Relaxed structures: Nb5MoSi2

In Nb5MoSi2, a fraction x of the Nb atoms was replaced by Ti. Every composition used one cell of 8 atoms with 5 of these sites, and the atoms and the lattice relaxed.

Nb5MoSi2 (P-4m2), relaxed in r2SCAN (VASP):
{"group": "P-4m2", "cell": {"a": 5.051, "c": 5.071}, "sites": [["Mo", "1d", 0, 0, 0.5], ["Nb", "1a", 0, 0, 0], ["Nb", "4k", 0.2473, 0.5, 0.2532], ["Si", "2g", 0, 0.5, 0.752]]}

Ti2Nb3MoSi2 (C2), relaxed in PBEsol (VASP):
{"group": "C2", "cell": {"a": 7.026, "b": 7.009, "c": 5.011, "beta": 90.09}, "sites": [["Mo", "2b", 0, 0.0004, 0.5], ["Nb", "2a", 0, 0.0011, 0], ["Nb", "4c", 0.1263, 0.3742, 0.25], ["Si", "4c", 0.2494, 0.2504, 0.7488], ["Ti", "4c", 0.1263, 0.6247, 0.7433]]}

Ti3Nb2MoSi2 (C2), relaxed in PBEsol (VASP):
{"group": "C2", "cell": {"a": 6.997, "b": 7.005, "c": 4.972, "beta": 90.07}, "sites": [["Mo", "2b", 0, 0.9979, 0.5], ["Nb", "4c", 0.1264, 0.375, 0.2507], ["Si", "4c", 0.2488, 0.25, 0.7485], ["Ti", "2a", 0, 0.0053, 0], ["Ti", "4c", 0.1274, 0.6235, 0.7407]]}

Ti4NbMoSi2 (Pm), relaxed in PBEsol (VASP):
{"group": "Pm", "cell": {"a": 4.926, "b": 4.931, "c": 4.95, "beta": 90.22}, "sites": [["Mo", "1a", 0.003, 0, 0.5037], ["Nb", "1b", 0.7496, 0.5, 0.2493], ["Si", "1a", 0.5021, 0, 0.2514], ["Si", "1b", 0.9983, 0.5, 0.7471], ["Ti", "1a", 0.9951, 0, 0.9994], ["Ti", "1b", 0.2489, 0.5, 0.2593], ["Ti", "2c", 0.5014, 0.2485, 0.7449]]}

Ti5MoSi2 (P-4m2), relaxed in r2SCAN (VASP):
{"group": "P-4m2", "cell": {"a": 4.953, "c": 4.965}, "sites": [["Mo", "1d", 0, 0, 0.5], ["Si", "2g", 0, 0.5, 0.748], ["Ti", "1a", 0, 0, 0], ["Ti", "4k", 0.2489, 0.5, 0.2558]]}
